ScBiO2S (I4mm)

This crystal was modelled from ScBiO2Se (I4mm; itself made from Bi2O2Se by substitution) by replacing Se by S.

The geometry is from PBEsol (VASP, 520 eV cutoff) under symmetry constraints. Values from the machine-learned potential MACE-MPA-0 follow a separate relaxation.

Computing times, on virtual CPUs of a shared server
Method | k-points | One run
PBEsol (VASP) | 7×7×7 | 47 s on 1 CPU
MACE-MPA-0 | n/a | under 1 s on 1 CPU
One run is the wall time to compute the 5-atom cell from scratch, at fixed geometry with those k-points, plus any analysis of its bands, orbitals and charges, which differs between methods.

A machine-learned potential finds that this structure, once disturbed, distorts and gains at least 107 meV per atom. Spin-orbit coupling is left out of the properties listed below, though the crystal holds Bi. The formation energy's elemental references include the S8 molecule. In PBEsol, the valence edge lies off the points of symmetry and was only roughly located, which at times puts the hole mass 10% or more off.

The crystal is tetragonal (I4mm). Its primitive cell in extended XYZ format, in Å:
5
Lattice="-3.6708 0 0 0 3.6708 0 1.8354 -1.8354 -5.7335" pbc="T T T"
O 0 1.835 -2.757
O -1.835 0 -2.757
Sc -1.835 1.835 -1.747
S 0 0 -0.123
Bi 0 0 -4.082

Bi has 4 O at 2.26 and 4 S at 3.14 Å.

At 0 K, PBEsol finds no imaginary vibration at the zone centre, though MACE-MPA-0 finds it unstable against strain.

Property | Method and value
Band gap (eV) | PBEsol gives 1.66
Formation energy (eV/atom) | PBEsol gives −1.985, MACE-MPA-0 gives −2.008
Volume per atom (Å³) | PBEsol gives 15.45, MACE-MPA-0 gives 15.90
Harmonic-mean electron mass (m_e) | PBEsol gives 0.509
Harmonic-mean hole mass (m_e) | PBEsol gives 0.64
Highest TO phonon at Γ (cm⁻¹) | PBEsol gives 531, MACE-MPA-0 gives 517

In PBEsol the gap is indirect; the valence edge is mainly S p and O p; the conduction edge is mainly Sc d and Bi p.